Relaxed structures: RbTlTe

Films of RbTlTe with (010) faces were cut to different thicknesses. Each has the bulk's composition, and bare surfaces. The in-plane lattice was held at the bulk's, and all atoms relaxed.

The (010) surface of RbTlTe (Pnma), 5.1 Å film, relaxed in PBEsol:
12
Lattice="11.8067 0 0 0 8.1104 0 0 0 15.5522" pbc="T T F"
Rb 7.085 0.886 6.117
Rb 10.625 4.941 6.117
Tl 1.578 0.829 6.459
Tl 4.325 4.885 6.459
Te 10.209 1.817 7.566
Te 7.501 5.872 7.566
Te 4.306 2.238 7.986
Te 1.598 6.293 7.986
Tl 7.482 3.226 9.093
Tl 10.228 7.281 9.093
Rb 1.182 3.169 9.435
Rb 4.722 7.224 9.435

The (010) surface of RbTlTe (Pnma), 7.7 Å film, relaxed in PBEsol:
18
Lattice="11.8067 0 0 0 8.1104 0 0 0 18.1043" pbc="T T F"
Tl 1.669 0.057 6.48
Rb 7.388 1.209 6.488
Te 10.929 1.611 6.533
Tl 4.234 4.112 6.48
Rb 10.323 5.264 6.488
Te 6.781 5.666 6.533
Tl 10.061 0.003 9.052
Te 4.874 2.374 9.052
Rb 1.316 2.912 9.052
Tl 7.649 4.058 9.052
Te 1.029 6.429 9.052
Rb 4.587 6.967 9.052
Tl 1.669 0.057 11.625
Rb 7.388 1.209 11.616
Te 10.929 1.611 11.571
Tl 4.234 4.112 11.625
Rb 10.323 5.264 11.616
Te 6.781 5.666 11.571

The (010) surface of RbTlTe (Pnma), 10.2 Å film, relaxed in PBEsol:
24
Lattice="11.8067 0 0 0 8.1104 0 0 0 20.6565" pbc="T T F"
Rb 7.367 1.231 6.398
Rb 10.344 5.287 6.398
Tl 1.653 0.144 6.456
Tl 4.251 4.199 6.456
Te 10.9 1.732 6.614
Te 6.81 5.787 6.614
Te 4.931 2.375 8.929
Te 0.972 6.431 8.929
Tl 10.072 0.022 9.043
Tl 7.638 4.078 9.043
Rb 1.371 2.859 9.215
Rb 4.532 6.914 9.215
Rb 7.275 1.196 11.442
Rb 10.436 5.251 11.442
Tl 4.169 4.033 11.613
Tl 1.735 8.088 11.613
Te 10.834 1.68 11.728
Te 6.876 5.735 11.728
Te 4.997 2.323 14.043
Te 0.906 6.379 14.043
Tl 7.556 3.911 14.201
Tl 10.154 7.966 14.201
Rb 1.463 2.824 14.258
Rb 4.44 6.879 14.258
